Relaxed structures: NbNi2

The outermost plane of Nb on both faces of a (001) film of NbNi2 was replaced by Ti, V or W. The film has 15 atoms in its cell. They relaxed, at the in-plane lattice that an earlier step gave it.

A (001) film of NbNi2, about 11 Å thick (on the ordered crystal's own axes), relaxed in PBEsol:
15
Lattice="4.4658 0 0 -2.2329 3.8892 0 0 0 21.8354" pbc="T T F"
Nb 1.148 0 6.492
Ni 3.42 1.284 6.619
Ni 1.187 2.605 6.619
Nb 3.246 0 8.707
Ni 0.951 1.271 8.688
Ni -1.282 2.619 8.688
Nb 1.132 0 10.918
Ni 3.429 1.314 10.918
Ni 1.196 2.575 10.918
Nb 3.246 0 13.128
Ni 0.951 1.271 13.147
Ni -1.282 2.619 13.147
Ni 3.42 1.284 15.216
Ni 1.187 2.605 15.216
Nb 1.148 0 15.343

A (001) film of NbNi2, about 11 Å thick (on the ordered crystal's own axes), relaxed in r2SCAN:
15
Lattice="4.4658 0 0 -2.2329 3.8892 0 0 0 21.8354" pbc="T T F"
Nb 1.126 0 6.44
Ni 3.386 1.283 6.587
Ni 1.153 2.607 6.587
Nb 3.268 0 8.686
Ni 0.985 1.269 8.665
Ni -1.248 2.621 8.665
Nb 1.136 0 10.918
Ni 3.427 1.313 10.918
Ni 1.194 2.576 10.918
Nb 3.268 0 13.149
Ni 0.985 1.269 13.171
Ni -1.248 2.621 13.171
Ni 3.386 1.283 15.248
Ni 1.153 2.607 15.248
Nb 1.126 0 15.396

A (001) film of NbNi2, about 11 Å thick (on the ordered crystal's own axes), with Ti for the outermost Nb, relaxed in PBEsol:
15
Lattice="4.4658 0 0 -2.2329 3.8892 0 0 0 21.885" pbc="T T F"
Ti 1.151 0 6.563
Ni 3.454 1.282 6.685
Ni 1.221 2.608 6.685
Nb 3.221 0 8.721
Ni 0.928 1.269 8.719
Ni -1.305 2.62 8.719
Nb 1.125 0 10.942
Ni 3.433 1.313 10.942
Ni 1.2 2.576 10.942
Nb 3.221 0 13.164
Ni 0.928 1.269 13.166
Ni -1.305 2.62 13.166
Ni 3.454 1.282 15.2
Ni 1.221 2.608 15.2
Ti 1.151 0 15.322

A (001) film of NbNi2, about 11 Å thick (on the ordered crystal's own axes), with Ti for the outermost Nb, relaxed in r2SCAN:
15
Lattice="4.4658 0 0 -2.2329 3.8892 0 0 0 21.885" pbc="T T F"
Ti 1.115 0 6.519
Ni 3.383 1.276 6.643
Ni 1.15 2.613 6.643
Nb 3.264 0 8.696
Ni 0.989 1.267 8.697
Ni -1.244 2.622 8.697
Nb 1.138 0 10.942
Ni 3.437 1.309 10.942
Ni 1.205 2.58 10.942
Nb 3.264 0 13.189
Ni 0.989 1.267 13.188
Ni -1.244 2.622 13.188
Ni 3.383 1.276 15.242
Ni 1.15 2.613 15.242
Ti 1.115 0 15.366

A (001) film of NbNi2, about 11 Å thick (on the ordered crystal's own axes), with V for the outermost Nb, relaxed in PBEsol:
15
Lattice="4.4658 0 0 -2.2329 3.8892 0 0 0 21.885" pbc="T T F"
V 1.199 0 6.701
Ni 3.572 1.302 6.697
Ni 1.339 2.587 6.697
Nb 3.162 0 8.72
Ni 0.861 1.274 8.718
Ni -1.372 2.616 8.718
Nb 1.064 0 10.942
Ni 3.372 1.316 10.942
Ni 1.139 2.573 10.942
Nb 3.162 0 13.165
Ni 0.861 1.274 13.167
Ni -1.372 2.616 13.167
V 1.199 0 15.184
Ni 3.572 1.302 15.188
Ni 1.339 2.587 15.188

A (001) film of NbNi2, about 11 Å thick (on the ordered crystal's own axes), with V for the outermost Nb, relaxed in r2SCAN:
15
Lattice="4.4658 0 0 -2.2329 3.8892 0 0 0 21.885" pbc="T T F"
V 1.172 0 6.655
Ni 3.534 1.295 6.66
Ni 1.302 2.594 6.66
Nb 3.19 0 8.701
Ni 0.894 1.269 8.694
Ni -1.339 2.62 8.694
Nb 1.074 0 10.942
Ni 3.374 1.315 10.942
Ni 1.141 2.574 10.942
Nb 3.19 0 13.184
Ni 0.894 1.269 13.191
Ni -1.339 2.62 13.191
V 1.172 0 15.23
Ni 3.534 1.295 15.225
Ni 1.302 2.594 15.225

A (001) film of NbNi2, about 11 Å thick (on the ordered crystal's own axes), with W for the outermost Nb, relaxed in PBEsol:
15
Lattice="4.4658 0 0 -2.2329 3.8892 0 0 0 21.885" pbc="T T F"
Ni 3.601 1.317 6.643
Ni 1.368 2.573 6.643
W 1.302 0 6.687
Nb 3.134 0 8.729
Ni 0.822 1.301 8.73
Ni -1.411 2.588 8.73
Nb 1.025 0 10.942
Ni 3.335 1.32 10.942
Ni 1.102 2.569 10.942
Nb 3.134 0 13.156
Ni 0.822 1.301 13.155
Ni -1.411 2.588 13.155
W 1.302 0 15.198
Ni 3.601 1.317 15.242
Ni 1.368 2.573 15.242

A (001) film of NbNi2, about 11 Å thick (on the ordered crystal's own axes), with W for the outermost Nb, relaxed in r2SCAN:
15
Lattice="4.4658 0 0 -2.2329 3.8892 0 0 0 21.885" pbc="T T F"
W 1.245 0 6.612
Ni 3.537 1.305 6.597
Ni 1.304 2.584 6.597
Nb 3.196 0 8.703
Ni 0.897 1.286 8.7
Ni -1.336 2.603 8.7
Nb 1.03 0 10.942
Ni 3.306 1.313 10.942
Ni 1.073 2.576 10.942
Nb 3.196 0 13.182
Ni 0.897 1.286 13.185
Ni -1.336 2.603 13.185
W 1.245 0 15.273
Ni 3.537 1.305 15.288
Ni 1.304 2.584 15.288
